Relaxed structures: BaAg2SnSe4

The amount of Cd in BaAg2SnSe4 was varied, by putting it in place of one Ag atom in cells of 32 and 16 atoms. In each cell the atoms and the lattice relaxed.

Cd substituting for Ag in BaAg2SnSe4 (I222), 12.5% Cd, relaxed in PBE (GPAW) (doubtful):
32
Lattice="-7.135 -7.6426 0 -7.2089 7.7107 0 -7.172 0.0341 -8.5849" pbc="T T T"
Sn -10.761 -3.799 -8.571
Sn -17.89 -3.741 -8.571
Se -12.234 -2.296 -7.06
Se -9.282 2.398 -7.06
Ag -14.325 -3.77 -7.047
Se -16.496 2.393 -7.045
Ag -14.362 3.906 -6.968
Se -12.229 5.42 -7.045
Ag -10.758 0.051 -5.86
Se -12.874 -6.087 -5.842
Se -15.777 -1.453 -5.842
Se -8.666 -1.464 -5.836
Cd -17.93 0.085 -5.797
Se -12.85 1.566 -5.836
Ba -10.764 -3.717 -4.276
Sn -7.185 0.006 -4.302
Sn -14.331 0.096 -4.302
Ba -10.752 3.82 -4.276
Se -8.666 -6.127 -2.828
Se -5.641 -1.481 -2.828
Se -12.871 -1.4 -2.781
Ag -3.586 0.017 -2.755
Ag -10.758 0.051 -2.762
Se -8.645 1.502 -2.781
Ag -7.153 -3.804 -1.516
Se -9.23 -2.294 -1.503
Se -12.286 2.396 -1.503
Se -5.088 2.407 -1.509
Ag -7.19 3.872 -1.482
Se -9.293 5.337 -1.509
Ba -7.118 0.031 -0.032
Ba -0.054 0.003 -0.032

Cd substituting for Ag in BaAg2SnSe4 (I222), 25% Cd, relaxed in PBE (GPAW) (doubtful):
16
Lattice="-7.2095 0.0289 0 0.0313 -7.6781 0 0 0 8.5655" pbc="T T T"
Sn -3.589 -3.825 0.032
Se -2.092 -5.375 1.558
Ag 0.016 -3.839 1.583
Se -5.086 -2.274 1.558
Se -5.708 -6.105 2.712
Se -1.47 -1.544 2.712
Cd -3.605 0.014 2.694
Ba -3.589 -3.825 4.331
Sn 0 0 4.275
Se -1.504 -6.173 5.772
Se -5.674 -1.476 5.772
Ag -3.605 0.014 5.817
Se -5.111 -5.3 7.063
Ag 0.016 -3.839 7.068
Se -2.068 -2.349 7.063
Ba 0 0 8.514
